Relaxed structures: BaWSb2

In BaWSb2, every W atom was replaced by Mn, Nb or Mo. Each began in the structure of BaWSb2, and the atoms and the lattice relaxed within its symmetry.

BaMnSb2 (I4/mmm), spin-polarized, not the ground state, unstable to distortion according to a learned potential, relaxed in PBEsol:
{"group": "I4/mmm", "cell": {"a": 4.412, "c": 23.596}, "sites": [["Ba", "4e", 0, 0, 0.1161], ["Mn", "4d", 0, 0.5, 0.25], ["Sb", "4c", 0, 0.5, 0], ["Sb", "4e", 0, 0, 0.3127]]}

BaNbSb2 (I4/mmm), held on the lattice of BaWSb2, relaxed in PBEsol:
{"group": "I4/mmm", "cell": {"a": 4.169, "c": 25.425}, "sites": [["Ba", "4e", 0, 0, 0.1117], ["Nb", "4d", 0, 0.5, 0.25], ["Sb", "4c", 0, 0.5, 0], ["Sb", "4e", 0, 0, 0.3253]]}
